Relaxed structures: VReSTe3

Hydrostatic pressure was applied to VReSTe3. The atoms and the lattice relaxed at each pressure.

VReSTe3 (P3m1), unstable to distortion according to a learned potential, relaxed in r2SCAN+D3(BJ) (VASP):
{"group": "P3m1", "cell": {"a": 3.489, "c": 12.954}, "sites": [["Re", "1a", 0, 0, 0.7402], ["S", "1a", 0, 0, 0.3711], ["Te", "1a", 0, 0, 0.1345], ["Te", "1c", "2/3", "1/3", 0.604], ["Te", "1c", "2/3", "1/3", 0.8761], ["V", "1c", "2/3", "1/3", 0.274]]}

VReSTe3 (P3m1), unstable to distortion according to a learned potential, relaxed in PBE+D3(BJ) (GPAW):
{"group": "P3m1", "cell": {"a": 3.382, "c": 12.721}, "sites": [["Re", "1a", 0, 0, 0.7411], ["S", "1a", 0, 0, 0.3759], ["Te", "1a", 0, 0, 0.1289], ["Te", "1c", "2/3", "1/3", 0.5941], ["Te", "1c", "2/3", "1/3", 0.887], ["V", "1c", "2/3", "1/3", 0.273]]}

VReSTe3 (P3m1), at 1 GPa, relaxed in r2SCAN+D3(BJ) (VASP):
{"group": "P3m1", "cell": {"a": 3.454, "c": 12.842}, "sites": [["Re", "1a", 0, 0, 0.7404], ["S", "1a", 0, 0, 0.3725], ["Te", "1a", 0, 0, 0.1329], ["Te", "1c", "2/3", "1/3", 0.6011], ["Te", "1c", "2/3", "1/3", 0.8794], ["V", "1c", "2/3", "1/3", 0.2737]]}

VReSTe3 (P3m1), at 1 GPa, relaxed in PBE+D3(BJ) (GPAW):
{"group": "P3m1", "cell": {"a": 3.358, "c": 12.646}, "sites": [["Re", "1a", 0, 0, 0.7414], ["S", "1a", 0, 0, 0.3768], ["Te", "1a", 0, 0, 0.1276], ["Te", "1c", "2/3", "1/3", 0.5922], ["Te", "1c", "2/3", "1/3", 0.8893], ["V", "1c", "2/3", "1/3", 0.2727]]}

VReSTe3 (P3m1), at 2 GPa, relaxed in r2SCAN+D3(BJ) (VASP):
{"group": "P3m1", "cell": {"a": 3.426, "c": 12.756}, "sites": [["Re", "1a", 0, 0, 0.7406], ["S", "1a", 0, 0, 0.3736], ["Te", "1a", 0, 0, 0.1317], ["Te", "1c", "2/3", "1/3", 0.5988], ["Te", "1c", "2/3", "1/3", 0.8819], ["V", "1c", "2/3", "1/3", 0.2735]]}

VReSTe3 (P3m1), at 2 GPa, relaxed in PBE+D3(BJ) (GPAW):
{"group": "P3m1", "cell": {"a": 3.337, "c": 12.593}, "sites": [["Re", "1a", 0, 0, 0.7416], ["S", "1a", 0, 0, 0.3775], ["Te", "1a", 0, 0, 0.1268], ["Te", "1c", "2/3", "1/3", 0.5907], ["Te", "1c", "2/3", "1/3", 0.8909], ["V", "1c", "2/3", "1/3", 0.2725]]}

VReSTe3 (P3m1), at 3 GPa, relaxed in r2SCAN+D3(BJ) (VASP):
{"group": "P3m1", "cell": {"a": 3.402, "c": 12.689}, "sites": [["Re", "1a", 0, 0, 0.7407], ["S", "1a", 0, 0, 0.3745], ["Te", "1a", 0, 0, 0.1307], ["Te", "1c", "2/3", "1/3", 0.5969], ["Te", "1c", "2/3", "1/3", 0.8838], ["V", "1c", "2/3", "1/3", 0.2734]]}

VReSTe3 (P3m1), at 3 GPa, relaxed in PBE+D3(BJ) (GPAW):
{"group": "P3m1", "cell": {"a": 3.321, "c": 12.532}, "sites": [["Re", "1a", 0, 0, 0.7417], ["S", "1a", 0, 0, 0.3781], ["Te", "1a", 0, 0, 0.126], ["Te", "1c", "2/3", "1/3", 0.5897], ["Te", "1c", "2/3", "1/3", 0.8922], ["V", "1c", "2/3", "1/3", 0.2723]]}

VReSTe3 (P3m1), at 4 GPa, relaxed in r2SCAN+D3(BJ) (VASP):
{"group": "P3m1", "cell": {"a": 3.382, "c": 12.625}, "sites": [["Re", "1a", 0, 0, 0.7409], ["S", "1a", 0, 0, 0.3752], ["Te", "1a", 0, 0, 0.1297], ["Te", "1c", "2/3", "1/3", 0.5954], ["Te", "1c", "2/3", "1/3", 0.8856], ["V", "1c", "2/3", "1/3", 0.2731]]}

VReSTe3 (P3m1), at 4 GPa, relaxed in PBE+D3(BJ) (GPAW):
{"group": "P3m1", "cell": {"a": 3.307, "c": 12.484}, "sites": [["Re", "1a", 0, 0, 0.7418], ["S", "1a", 0, 0, 0.3787], ["Te", "1a", 0, 0, 0.1254], ["Te", "1c", "2/3", "1/3", 0.5888], ["Te", "1c", "2/3", "1/3", 0.8932], ["V", "1c", "2/3", "1/3", 0.2722]]}
